Relaxed structures: Pt12AgZn3

One point defect at a time was put into Pt12AgZn3: Zn-on-Pt antisite (site 2 of 5); Pt vacancy (site 3 of 5). The perfect cell has 32 atoms. Its lattice was held, and the atoms relaxed.

Pt12AgZn3 (P4/mmm), relaxed in r2SCAN:
{"group": "P4/mmm", "cell": {"a": 3.917, "c": 15.621}, "sites": [["Ag", "1c", 0.5, 0.5, 0], ["Pt", "1a", 0, 0, 0], ["Pt", "1b", 0, 0, 0.5], ["Pt", "2g", 0, 0, 0.253], ["Pt", "4i", 0, 0.5, 0.1303], ["Pt", "4i", 0, 0.5, 0.3764], ["Zn", "1d", 0.5, 0.5, 0.5], ["Zn", "2h", 0.5, 0.5, 0.253]]}

Pt12AgZn3 (P4/mmm), relaxed in PBEsol:
{"group": "P4/mmm", "cell": {"a": 3.895, "c": 15.535}, "sites": [["Ag", "1c", 0.5, 0.5, 0], ["Pt", "1a", 0, 0, 0], ["Pt", "1b", 0, 0, 0.5], ["Pt", "2g", 0, 0, 0.2527], ["Pt", "4i", 0, 0.5, 0.1298], ["Pt", "4i", 0, 0.5, 0.3762], ["Zn", "1d", 0.5, 0.5, 0.5], ["Zn", "2h", 0.5, 0.5, 0.2528]]}

Pt12AgZn3 (P4/mmm), relaxed in r2SCAN+rVV10:
{"group": "P4/mmm", "cell": {"a": 3.902, "c": 15.562}, "sites": [["Ag", "1c", 0.5, 0.5, 0], ["Pt", "1a", 0, 0, 0], ["Pt", "1b", 0, 0, 0.5], ["Pt", "2g", 0, 0, 0.2529], ["Pt", "4i", 0, 0.5, 0.1302], ["Pt", "4i", 0, 0.5, 0.3763], ["Zn", "1d", 0.5, 0.5, 0.5], ["Zn", "2h", 0.5, 0.5, 0.2529]]}

A neutral Zn-on-Pt antisite (site 2 of 5) in Pt12AgZn3 (P4/mmm), 32-atom cell, relaxed in r2SCAN:
{"group": "I4/mmm", "cell": {"a": 5.54, "c": 31.242}, "sites": [["Ag", "4d", 0, 0.5, 0.25], ["Pt", "2b", 0, 0, 0.5], ["Pt", "4e", 0, 0, 0.1226], ["Pt", "4e", 0, 0, 0.2498], ["Pt", "4e", 0, 0, 0.3768], ["Pt", "16m", 0.2479, 0.2479, 0.0604], ["Pt", "16m", 0.2499, 0.2499, 0.1845], ["Zn", "2a", 0, 0, 0], ["Zn", "4c", 0, 0.5, 0], ["Zn", "8g", 0, 0.5, 0.1225]]}

A neutral Zn-on-Pt antisite (site 2 of 5) in Pt12AgZn3 (P4/mmm), 32-atom cell, relaxed in PBEsol:
{"group": "I4/mmm", "cell": {"a": 5.508, "c": 31.07}, "sites": [["Ag", "4d", 0, 0.5, 0.25], ["Pt", "2b", 0, 0, 0.5], ["Pt", "4e", 0, 0, 0.1228], ["Pt", "4e", 0, 0, 0.2498], ["Pt", "4e", 0, 0, 0.3766], ["Pt", "16m", 0.2481, 0.2481, 0.0606], ["Pt", "16m", 0.2499, 0.2499, 0.1848], ["Zn", "2a", 0, 0, 0], ["Zn", "4c", 0, 0.5, 0], ["Zn", "8g", 0, 0.5, 0.1227]]}

A neutral Zn-on-Pt antisite (site 2 of 5) in Pt12AgZn3 (P4/mmm), 32-atom cell, relaxed in r2SCAN+rVV10:
{"group": "I4/mmm", "cell": {"a": 5.519, "c": 31.125}, "sites": [["Ag", "4d", 0, 0.5, 0.25], ["Pt", "2b", 0, 0, 0.5], ["Pt", "4e", 0, 0, 0.1226], ["Pt", "4e", 0, 0, 0.2498], ["Pt", "4e", 0, 0, 0.3768], ["Pt", "16m", 0.2479, 0.2479, 0.0604], ["Pt", "16m", 0.2499, 0.2499, 0.1846], ["Zn", "2a", 0, 0, 0], ["Zn", "4c", 0, 0.5, 0], ["Zn", "8g", 0, 0.5, 0.1226]]}

A neutral Pt vacancy (site 3 of 5) in Pt12AgZn3 (P4/mmm), 32-atom cell, relaxed in r2SCAN:
{"group": "I4mm", "cell": {"a": 5.54, "c": 31.242}, "sites": [["Ag", "4b", 0, 0.5, 0.0019], ["Pt", "2a", 0, 0, 0.0017], ["Pt", "2a", 0, 0, 0.2485], ["Pt", "2a", 0, 0, 0.373], ["Pt", "2a", 0, 0, 0.4999], ["Pt", "2a", 0, 0, 0.6266], ["Pt", "2a", 0, 0, 0.7488], ["Pt", "2a", 0, 0, 0.8736], ["Pt", "8c", 0.2451, 0.2451, 0.0676], ["Pt", "8c", 0.2456, 0.2456, 0.1861], ["Pt", "8c", 0.2496, 0.2496, 0.8111], ["Pt", "8c", 0.25, 0.25, 0.9353], ["Zn", "4b", 0, 0.5, 0.1265], ["Zn", "4b", 0, 0.5, 0.2486], ["Zn", "4b", 0, 0.5, 0.3736]]}

A neutral Pt vacancy (site 3 of 5) in Pt12AgZn3 (P4/mmm), 32-atom cell, relaxed in PBEsol:
{"group": "I4mm", "cell": {"a": 5.508, "c": 31.07}, "sites": [["Ag", "4b", 0, 0.5, 0.0018], ["Pt", "2a", 0, 0, 0.0016], ["Pt", "2a", 0, 0, 0.2485], ["Pt", "2a", 0, 0, 0.3732], ["Pt", "2a", 0, 0, 0.5003], ["Pt", "2a", 0, 0, 0.6264], ["Pt", "2a", 0, 0, 0.7487], ["Pt", "2a", 0, 0, 0.8738], ["Pt", "8c", 0.2454, 0.2454, 0.0672], ["Pt", "8c", 0.2458, 0.2458, 0.1861], ["Pt", "8c", 0.2496, 0.2496, 0.8111], ["Pt", "8c", 0.2499, 0.2499, 0.4357], ["Zn", "4b", 0, 0.5, 0.1264], ["Zn", "4b", 0, 0.5, 0.2486], ["Zn", "4b", 0, 0.5, 0.3737]]}

A neutral Pt vacancy (site 3 of 5) in Pt12AgZn3 (P4/mmm), 32-atom cell, relaxed in r2SCAN+rVV10:
{"group": "I4mm", "cell": {"a": 5.519, "c": 31.125}, "sites": [["Ag", "4b", 0, 0.5, 0.0019], ["Pt", "2a", 0, 0, 0.0017], ["Pt", "2a", 0, 0, 0.2485], ["Pt", "2a", 0, 0, 0.373], ["Pt", "2a", 0, 0, 0.5001], ["Pt", "2a", 0, 0, 0.6266], ["Pt", "2a", 0, 0, 0.7487], ["Pt", "2a", 0, 0, 0.8737], ["Pt", "8c", 0.245, 0.245, 0.0676], ["Pt", "8c", 0.2454, 0.2454, 0.186], ["Pt", "8c", 0.2496, 0.2496, 0.8111], ["Pt", "8c", 0.25, 0.25, 0.4354], ["Zn", "4b", 0, 0.5, 0.1265], ["Zn", "4b", 0, 0.5, 0.2486], ["Zn", "4b", 0, 0.5, 0.3736]]}
